Relaxed structures: Ta5Nb2N7

The amount of V in Ta5Nb2N7 was varied, by putting it in place of one Nb atom in cells of 56 and 28 atoms. In each cell the atoms and the lattice relaxed.

Ta5Nb2N7 (P-6m2), relaxed in SG4 (VASP):
{"group": "P-6m2", "cell": {"a": 2.926, "c": 20.071}, "sites": [["N", "1f", "2/3", "1/3", 0.5], ["N", "2i", "2/3", "1/3", 0.0711], ["N", "2i", "2/3", "1/3", 0.2144], ["N", "2i", "2/3", "1/3", 0.357], ["Nb", "2g", 0, 0, 0.1427], ["Ta", "1a", 0, 0, 0], ["Ta", "2g", 0, 0, 0.2854], ["Ta", "2g", 0, 0, 0.4285]]}

Ta5Nb2N7 (P-6m2), relaxed in r2SCAN+D3(BJ)+SOC (our DFT code):
{"group": "P-6m2", "cell": {"a": 2.93, "c": 20.115}, "sites": [["N", "1f", "2/3", "1/3", 0.5], ["N", "2i", "2/3", "1/3", 0.0708], ["N", "2i", "2/3", "1/3", 0.215], ["N", "2i", "2/3", "1/3", 0.3572], ["Nb", "2g", 0, 0, 0.1428], ["Ta", "1a", 0, 0, 0], ["Ta", "2g", 0, 0, 0.2857], ["Ta", "2g", 0, 0, 0.4286]]}

Ta5Nb2N7 (P-6m2), relaxed in HISS+SOC (our DFT code):
{"group": "P-6m2", "cell": {"a": 2.916, "c": 20.09}, "sites": [["N", "1f", "2/3", "1/3", 0.5], ["N", "2i", "2/3", "1/3", 0.0712], ["N", "2i", "2/3", "1/3", 0.2143], ["N", "2i", "2/3", "1/3", 0.357], ["Nb", "2g", 0, 0, 0.1427], ["Ta", "1a", 0, 0, 0], ["Ta", "2g", 0, 0, 0.2855], ["Ta", "2g", 0, 0, 0.4285]]}

V substituting for Nb in Ta5Nb2N7 (P-6m2), 12.5% V, relaxed in r2SCAN (our DFT code):
{"group": "P3m1", "cell": {"a": 5.871, "c": 20.119}, "sites": [["N", "1b", "1/3", "2/3", 0.0701], ["N", "1b", "1/3", "2/3", 0.2145], ["N", "1b", "1/3", "2/3", 0.3572], ["N", "1b", "1/3", "2/3", 0.5005], ["N", "1b", "1/3", "2/3", 0.6435], ["N", "1b", "1/3", "2/3", 0.7857], ["N", "1b", "1/3", "2/3", 0.9285], ["N", "3d", 0.3304, 0.1652, 0.9274], ["N", "3d", 0.3304, 0.1652, 0.7868], ["N", "3d", 0.3326, 0.1663, 0.0698], ["N", "3d", 0.3327, 0.1664, 0.6438], ["N", "3d", 0.3333, 0.1666, 0.5005], ["N", "3d", 0.3333, 0.1666, 0.2145], ["N", "3d", 0.3333, 0.1667, 0.3572], ["Nb", "1a", 0, 0, 0.142], ["Nb", "3d", 0.5, 0, 0.1421], ["Nb", "3d", 0.5006, 0.0013, 0.8572], ["Ta", "1a", 0, 0, 0.2854], ["Ta", "1a", 0, 0, 0.4288], ["Ta", "1a", 0, 0, 0.5723], ["Ta", "1a", 0, 0, 0.7165], ["Ta", "1a", 0, 0, 0.9978], ["Ta", "3d", 0.5, 0, 0.2854], ["Ta", "3d", 0.5, 0, 0.4288], ["Ta", "3d", 0.5, 0, 0.999], ["Ta", "3d", 0.5, 0, 0.7153], ["Ta", "3d", 0.5, 0, 0.5721], ["V", "1a", 0, 0, 0.8572]]}

V substituting for Nb in Ta5Nb2N7 (P-6m2), 12.5% V, relaxed in PBEsol (our DFT code):
{"group": "P3m1", "cell": {"a": 5.844, "c": 20.013}, "sites": [["N", "1b", "1/3", "2/3", 0.0702], ["N", "1b", "1/3", "2/3", 0.2142], ["N", "1b", "1/3", "2/3", 0.3571], ["N", "1b", "1/3", "2/3", 0.5005], ["N", "1b", "1/3", "2/3", 0.6436], ["N", "1b", "1/3", "2/3", 0.786], ["N", "1b", "1/3", "2/3", 0.9284], ["N", "3d", 0.3297, 0.1649, 0.9272], ["N", "3d", 0.3297, 0.1649, 0.7871], ["N", "3d", 0.3326, 0.1663, 0.0699], ["N", "3d", 0.3327, 0.1664, 0.6439], ["N", "3d", 0.3333, 0.1666, 0.5005], ["N", "3d", 0.3333, 0.1666, 0.2142], ["N", "3d", 0.3333, 0.1667, 0.3571], ["Nb", "1a", 0, 0, 0.1419], ["Nb", "3d", 0.5, 0, 0.1421], ["Nb", "3d", 0.5005, 0.001, 0.8572], ["Ta", "1a", 0, 0, 0.2853], ["Ta", "1a", 0, 0, 0.4288], ["Ta", "1a", 0, 0, 0.5723], ["Ta", "1a", 0, 0, 0.7166], ["Ta", "1a", 0, 0, 0.9979], ["Ta", "3d", 0.5, 0, 0.999], ["Ta", "3d", 0.5, 0, 0.2853], ["Ta", "3d", 0.5, 0, 0.7155], ["Ta", "3d", 0.5, 0, 0.4288], ["Ta", "3d", 0.5, 0, 0.5722], ["V", "1a", 0, 0, 0.8572]]}

V substituting for Nb in Ta5Nb2N7 (P-6m2), 12.5% V, relaxed in SG4 (VASP):
{"group": "P3m1", "cell": {"a": 5.841, "c": 20.014}, "sites": [["N", "1b", "1/3", "2/3", 0.0704], ["N", "1b", "1/3", "2/3", 0.2139], ["N", "1b", "1/3", "2/3", 0.357], ["N", "1b", "1/3", "2/3", 0.5005], ["N", "1b", "1/3", "2/3", 0.6437], ["N", "1b", "1/3", "2/3", 0.7863], ["N", "1b", "1/3", "2/3", 0.9283], ["N", "3d", 0.33, 0.165, 0.9272], ["N", "3d", 0.33, 0.165, 0.7874], ["N", "3d", 0.3326, 0.1663, 0.0701], ["N", "3d", 0.3327, 0.1664, 0.644], ["N", "3d", 0.3333, 0.1666, 0.5005], ["N", "3d", 0.3333, 0.1666, 0.2139], ["N", "3d", 0.3333, 0.1667, 0.357], ["Nb", "1a", 0, 0, 0.1419], ["Nb", "3d", 0.5, 0, 0.142], ["Nb", "3d", 0.5005, 0.001, 0.8573], ["Ta", "1a", 0, 0, 0.2851], ["Ta", "1a", 0, 0, 0.4287], ["Ta", "1a", 0, 0, 0.5724], ["Ta", "1a", 0, 0, 0.7167], ["Ta", "1a", 0, 0, 0.9979], ["Ta", "3d", 0.5, 0, 0.9991], ["Ta", "3d", 0.5, 0, 0.2851], ["Ta", "3d", 0.5, 0, 0.4287], ["Ta", "3d", 0.5, 0, 0.7156], ["Ta", "3d", 0.5, 0, 0.5722], ["V", "1a", 0, 0, 0.8573]]}

V substituting for Nb in Ta5Nb2N7 (P-6m2), 12.5% V, relaxed in r2SCAN+D3(BJ)+SOC (our DFT code):
{"group": "P3m1", "cell": {"a": 5.849, "c": 20.059}, "sites": [["N", "1b", "1/3", "2/3", 0.0701], ["N", "1b", "1/3", "2/3", 0.2145], ["N", "1b", "1/3", "2/3", 0.3572], ["N", "1b", "1/3", "2/3", 0.5005], ["N", "1b", "1/3", "2/3", 0.6436], ["N", "1b", "1/3", "2/3", 0.7857], ["N", "1b", "1/3", "2/3", 0.9285], ["N", "3d", 0.3302, 0.1651, 0.7868], ["N", "3d", 0.3302, 0.1651, 0.9274], ["N", "3d", 0.3326, 0.1663, 0.0698], ["N", "3d", 0.3327, 0.1663, 0.6439], ["N", "3d", 0.3333, 0.1666, 0.2145], ["N", "3d", 0.3333, 0.1666, 0.5005], ["N", "3d", 0.3333, 0.1667, 0.3572], ["Nb", "1a", 0, 0, 0.142], ["Nb", "3d", 0.5, 0, 0.1421], ["Nb", "3d", 0.5006, 0.0012, 0.8572], ["Ta", "1a", 0, 0, 0.2854], ["Ta", "1a", 0, 0, 0.4288], ["Ta", "1a", 0, 0, 0.5723], ["Ta", "1a", 0, 0, 0.7165], ["Ta", "1a", 0, 0, 0.9978], ["Ta", "3d", 0.5, 0, 0.2855], ["Ta", "3d", 0.5, 0, 0.4288], ["Ta", "3d", 0.5, 0, 0.999], ["Ta", "3d", 0.5, 0, 0.7153], ["Ta", "3d", 0.5, 0, 0.5722], ["V", "1a", 0, 0, 0.8572]]}

V substituting for Nb in Ta5Nb2N7 (P-6m2), 12.5% V, relaxed in HISS+SOC (our DFT code):
{"group": "P3m1", "cell": {"a": 5.821, "c": 20.03}, "sites": [["N", "1b", "1/3", "2/3", 0.0705], ["N", "1b", "1/3", "2/3", 0.2138], ["N", "1b", "1/3", "2/3", 0.357], ["N", "1b", "1/3", "2/3", 0.5005], ["N", "1b", "1/3", "2/3", 0.6437], ["N", "1b", "1/3", "2/3", 0.7864], ["N", "1b", "1/3", "2/3", 0.9281], ["N", "3d", 0.3322, 0.1661, 0.7874], ["N", "3d", 0.3323, 0.1661, 0.9271], ["N", "3d", 0.3325, 0.1662, 0.0702], ["N", "3d", 0.3326, 0.1663, 0.644], ["N", "3d", 0.3332, 0.1666, 0.2138], ["N", "3d", 0.3332, 0.1666, 0.5005], ["N", "3d", 0.3333, 0.1666, 0.357], ["Nb", "1a", 0, 0, 0.1418], ["Nb", "3d", 0.5, 0, 0.142], ["Nb", "3d", 0.501, 0.0021, 0.8573], ["Ta", "1a", 0, 0, 0.2852], ["Ta", "1a", 0, 0, 0.4287], ["Ta", "1a", 0, 0, 0.5724], ["Ta", "1a", 0, 0, 0.7169], ["Ta", "1a", 0, 0, 0.9976], ["Ta", "3d", 0.5, 0, 0.2852], ["Ta", "3d", 0.5, 0, 0.4287], ["Ta", "3d", 0.5, 0, 0.5722], ["Ta", "3d", 0.5001, 0.0001, 0.9991], ["Ta", "3d", 0.5001, 0.0001, 0.7154], ["V", "1a", 0, 0, 0.8573]]}

V substituting for Nb in Ta5Nb2N7 (P-6m2), 25% V, relaxed in r2SCAN (our DFT code):
28
Lattice="2.9296 0 0 -1.4648 2.5371 0 0 0 40.114" pbc="T T T"
Ta 0 0 0.022
N 1.465 0.846 1.452
Nb 0 0 2.908
N 1.465 0.846 4.365
Ta 0 0 5.794
N 1.465 0.846 7.24
Ta 0 0 8.682
N 1.465 0.846 10.124
Ta 0 0 11.569
N 1.465 0.846 13.007
Ta 0 0 14.459
N 1.465 0.846 15.881
V 0 0 17.193
N 1.465 0.846 18.501
Ta 0 0 19.925
N 1.465 0.846 21.362
Nb 0 0 22.814
N 1.465 0.846 24.274
Ta 0 0 25.7
N 1.465 0.846 27.147
Ta 0 0 28.588
N 1.465 0.846 30.032
Ta 0 0 31.476
N 1.465 0.846 32.917
Ta 0 0 34.363
N 1.465 0.846 35.791
Nb 0 0 37.249
N 1.465 0.846 38.704

V substituting for Nb in Ta5Nb2N7 (P-6m2), 25% V, relaxed in PBEsol (our DFT code):
28
Lattice="2.9158 0 0 -1.4579 2.5252 0 0 0 39.9082" pbc="T T T"
Ta 0 0 0.021
N 1.458 0.842 1.447
Nb 0 0 2.891
N 1.458 0.842 4.337
Ta 0 0 5.761
N 1.458 0.842 7.2
Ta 0 0 8.636
N 1.458 0.842 10.071
Ta 0 0 11.51
N 1.458 0.842 12.942
Ta 0 0 14.387
N 1.458 0.842 15.806
V 0 0 17.105
N 1.458 0.842 18.403
Ta 0 0 19.824
N 1.458 0.842 21.257
Nb 0 0 22.697
N 1.458 0.842 24.144
Ta 0 0 25.566
N 1.458 0.842 27.006
Ta 0 0 28.441
N 1.458 0.842 29.878
Ta 0 0 31.315
N 1.458 0.842 32.75
Ta 0 0 34.19
N 1.458 0.842 35.614
Nb 0 0 37.059
N 1.458 0.842 38.503

V substituting for Nb in Ta5Nb2N7 (P-6m2), 25% V, relaxed in SG4 (VASP):
28
Lattice="2.915 0 0 -1.4575 2.5244 0 0 0 39.9125" pbc="T T T"
Ta 0 0 0.021
N 1.457 0.841 1.45
Nb 0 0 2.889
N 1.457 0.841 4.33
Ta 0 0 5.757
N 1.457 0.841 7.197
Ta 0 0 8.634
N 1.457 0.841 10.07
Ta 0 0 11.51
N 1.457 0.841 12.942
Ta 0 0 14.389
N 1.457 0.841 15.808
V 0 0 17.109
N 1.457 0.841 18.407
Ta 0 0 19.829
N 1.457 0.841 21.265
Nb 0 0 22.7
N 1.457 0.841 24.142
Ta 0 0 25.568
N 1.457 0.841 27.009
Ta 0 0 28.444
N 1.457 0.841 29.883
Ta 0 0 31.321
N 1.457 0.841 32.757
Ta 0 0 34.197
N 1.457 0.841 35.624
Nb 0 0 37.065
N 1.457 0.841 38.504

V substituting for Nb in Ta5Nb2N7 (P-6m2), 25% V, relaxed in r2SCAN+D3(BJ)+SOC (our DFT code):
28
Lattice="2.9187 0 0 -1.4594 2.5277 0 0 0 39.9886" pbc="T T T"
Ta 0 0 0.022
N 1.459 0.843 1.448
Nb 0 0 2.899
N 1.459 0.843 4.351
Ta 0 0 5.777
N 1.459 0.843 7.217
Ta 0 0 8.655
N 1.459 0.843 10.093
Ta 0 0 11.533
N 1.459 0.843 12.968
Ta 0 0 14.414
N 1.459 0.843 15.834
V 0 0 17.139
N 1.459 0.843 18.441
Ta 0 0 19.862
N 1.459 0.843 21.296
Nb 0 0 22.743
N 1.459 0.843 24.197
Ta 0 0 25.62
N 1.459 0.843 27.061
Ta 0 0 28.498
N 1.459 0.843 29.938
Ta 0 0 31.377
N 1.459 0.843 32.814
Ta 0 0 34.255
N 1.459 0.843 35.679
Nb 0 0 37.133
N 1.459 0.843 38.583

V substituting for Nb in Ta5Nb2N7 (P-6m2), 25% V, relaxed in HSE06 (our DFT code):
28
Lattice="2.918 0 0 -1.459 2.527 0 0 0 39.949" pbc="T T T"
Ta 0 0 0.022
N 1.459 0.842 1.451
Nb 0 0 2.892
N 1.459 0.842 4.338
Ta 0 0 5.767
N 1.459 0.842 7.205
Ta 0 0 8.643
N 1.459 0.842 10.082
Ta 0 0 11.526
N 1.459 0.842 12.961
Ta 0 0 14.405
N 1.459 0.842 15.827
V 0 0 17.125
N 1.459 0.842 18.42
Ta 0 0 19.843
N 1.459 0.842 21.278
Nb 0 0 22.716
N 1.459 0.842 24.163
Ta 0 0 25.59
N 1.459 0.842 27.03
Ta 0 0 28.467
N 1.459 0.842 29.909
Ta 0 0 31.349
N 1.459 0.842 32.787
Ta 0 0 34.226
N 1.459 0.842 35.652
Nb 0 0 37.099
N 1.459 0.842 38.541

V substituting for Nb in Ta5Nb2N7 (P-6m2), 25% V, relaxed in HISS+SOC (our DFT code):
28
Lattice="2.9082 0 0 -1.4541 2.5186 0 0 0 39.8266" pbc="T T T"
Ta 0 0 0.022
N 1.454 0.84 1.449
Nb 0 0 2.886
N 1.454 0.84 4.327
Ta 0 0 5.752
N 1.454 0.84 7.187
Ta 0 0 8.621
N 1.454 0.84 10.055
Ta 0 0 11.494
N 1.454 0.84 12.926
Ta 0 0 14.366
N 1.454 0.84 15.782
V 0 0 17.072
N 1.454 0.84 18.36
Ta 0 0 19.777
N 1.454 0.84 21.21
Nb 0 0 22.643
N 1.454 0.84 24.085
Ta 0 0 25.509
N 1.454 0.84 26.945
Ta 0 0 28.377
N 1.454 0.84 29.814
Ta 0 0 31.25
N 1.454 0.84 32.684
Ta 0 0 34.119
N 1.454 0.84 35.54
Nb 0 0 36.984
N 1.454 0.84 38.424
